Relaxed structures: SrGaGeH

In SrGaGeH, every Sr atom was replaced by Ba or Pb. Each began in the structure of SrGaGeH, and the atoms and the lattice relaxed within its symmetry.

BaGaGeH (P3m1), relaxed in PBEsol (Quantum ESPRESSO):
{"group": "P3m1", "cell": {"a": 4.312, "c": 5.109}, "sites": [["Ba", "1c", "2/3", "1/3", 0.0059], ["Ga", "1a", 0, 0, 0.5531], ["Ge", "1b", "1/3", "2/3", 0.4538], ["H", "1a", 0, 0, 0.8928]]}

PbGaGeH (P3m1), relaxed in r2SCAN (VASP) (doubtful):
{"group": "P3m1", "cell": {"a": 4.179, "c": 5.083}, "sites": [["Ga", "1a", 0, 0, 0.5608], ["Ge", "1b", "1/3", "2/3", 0.4153], ["H", "1a", 0, 0, 0.8933], ["Pb", "1c", "2/3", "1/3", 0.0361]]}

PbGaGeH (P3m1), relaxed in PBEsol (Quantum ESPRESSO):
{"group": "P3m1", "cell": {"a": 4.198, "c": 4.809}, "sites": [["Ga", "1a", 0, 0, 0.5602], ["Ge", "1b", "1/3", "2/3", 0.4154], ["H", "1a", 0, 0, 0.9194], ["Pb", "1c", "2/3", "1/3", 0.0106]]}

PbGaGeH (P3m1), relaxed in LDA (GPAW):
{"group": "P3m1", "cell": {"a": 4.161, "c": 4.755}, "sites": [["Ga", "1a", 0, 0, 0.5589], ["Ge", "1b", "1/3", "2/3", 0.4106], ["H", "1a", 0, 0, 0.9281], ["Pb", "1c", "2/3", "1/3", 0.008]]}

BaGaGeH (P3m1), held on the lattice of SrGaGeH, relaxed in r2SCAN (VASP) (doubtful):
{"group": "P3m1", "cell": {"a": 4.214, "c": 4.996}, "sites": [["Ba", "1c", "2/3", "1/3", 0.0064], ["Ga", "1a", 0, 0, 0.5512], ["Ge", "1b", "1/3", "2/3", 0.4565], ["H", "1a", 0, 0, 0.8916]]}

BaGaGeH (P3m1), held on the lattice of SrGaGeH, relaxed in PBEsol (Quantum ESPRESSO):
{"group": "P3m1", "cell": {"a": 4.199, "c": 4.862}, "sites": [["Ba", "1c", "2/3", "1/3", 0.0036], ["Ga", "1a", 0, 0, 0.5465], ["Ge", "1b", "1/3", "2/3", 0.4551], ["H", "1a", 0, 0, 0.9004]]}

BaGaGeH (P3m1), held on the lattice of SrGaGeH, relaxed in LDA (GPAW):
{"group": "P3m1", "cell": {"a": 4.167, "c": 4.8}, "sites": [["Ba", "1c", "2/3", "1/3", 0.0013], ["Ga", "1a", 0, 0, 0.5424], ["Ge", "1b", "1/3", "2/3", 0.4547], ["H", "1a", 0, 0, 0.9072]]}
